NaBiV2O6 (P1)

The starting structure is that of NaBiTi2O6 (R3), with Ti replaced by V.

Method
VASP relaxed the atoms and the lattice in PBE+U, with PBE PAW potentials (O, Na_pv, V_pv, Bi), a 520 eV cutoff, Gaussian smearing of 0.05 eV, U = 3.25 eV on V d and 5×5×5 k-points along the computed cell's own vectors. r2SCAN was run once at that geometry, with no U, from the same starting spins. The spins are collinear and spin–orbit coupling is left out, so no moment has an orbital part. An atom's moment is the part within a sphere round it, so the atoms' moments needn't add up to the cell's. In a test, such moments on V to Ni lay typically 0.2 to 0.4 μB from measured ordered moments. In a test, a search of spin orders like the one below ended with antiparallel spins for three in four known antiferromagnets, and with parallel ones for seven in eight ferromagnets.

Computing times, on virtual CPUs of a shared server
Method | k-points | Work | Runs | Total CPU time
PBE+U (VASP) | 5×5×5 | 1 cell of 10 atoms, relaxed | 19 | 5.2 h
r2SCAN (VASP) | 5×5×5 | 1 cell of 10 atoms, fixed geometry | 1 | 24 min
A total includes any relaxation, mostly from another method's geometry, and further runs for band edges, spin states, other properties or references, whose cells and meshes can differ.

The PBE+U formation energy is against the pure elements, each relaxed by the same method but with no U on V. It includes the fitted corrections of Wang et al. (2021) that the Materials Project uses: −0.687 eV for each O and −1.700 eV for each V. In a test on known compounds, such values lay typically 0.05 eV per atom from measured enthalpies, and over 0.18 in one case of ten. It doesn't show whether the crystal is stable against other compounds.

Structure
The crystal is triclinic, P1 (No. 1), with a = 5.413 Å, b = 5.475 Å, c = 5.505 Å, α = 119.5°, β = 119.0°, γ = 90.3°. These and the sites are of the conventional cell, and the computed one has 10 atoms.

Element | Site | Position | Spin moment in PBE+U (μB) | Spin moment in r2SCAN (μB)
O | 1a | 0.2426, 0.7598, 0.9412 | −0.05 | −0.06
O | 1a | 0.7908, 0.7350, 0.0515 | 0.03 | 0.04
O | 1a | 0.6766, 0.7272, 0.4910 | 0.01 | 0.01
O | 1a | 0.2994, 0.2658, 0.4890 | 0.00 | 0.00
O | 1a | 0.1859, 0.2691, 0.9442 | 0.04 | 0.04
O | 1a | 0.7571, 0.2392, 0.0496 | −0.03 | −0.03
Na | 1a | 0.7313, 0.1937, 0.4608 | 0.00 | 0.00
V | 1a | 0.9864, 0.9659, 0.9746 | 0.99 | 0.92
V | 1a | 0.4951, 0.4737, 0.9810 | −0.98 | −0.91
Bi | 1a | 0.2325, 0.6510, 0.4400 | 0.00 | 0.00

Results
Net spin moment of the 10-atom cell: PBE+U gives 0.00 μB, r2SCAN gives 0.00 μB
Formation energy: PBE+U gives −2.199 eV/atom
Volume: PBE+U gives 11.76 Å³ per atom

In PBE+U the state given has antiparallel spins that cancel, and a gap at the computed k-points. Its spins started with sizes of 3 μB on V. The crystal was first relaxed from a start with parallel spins, and two other patterns of signs were then tried at that geometry. The lower lay 8 meV per atom of V below the first state, so it was relaxed in its turn and was taken further. The first had parallel spins, with a net moment of 2.00 μB for this cell. So small a difference leaves the true order open. While the symmetry was kept, the lowest of these states had partly filled d levels and no gap. So it was relaxed again with no symmetry, which lets the d orbitals fill otherwise. That lowered it by 36 meV per atom, and gave the structure and values here. The orders weren't compared again. Any distortions of under 0.02 Å were then averaged out. The crystal started in the space group R3 and ended in P1. That change may belong to this one state at 0 K, and need not be seen in a sample.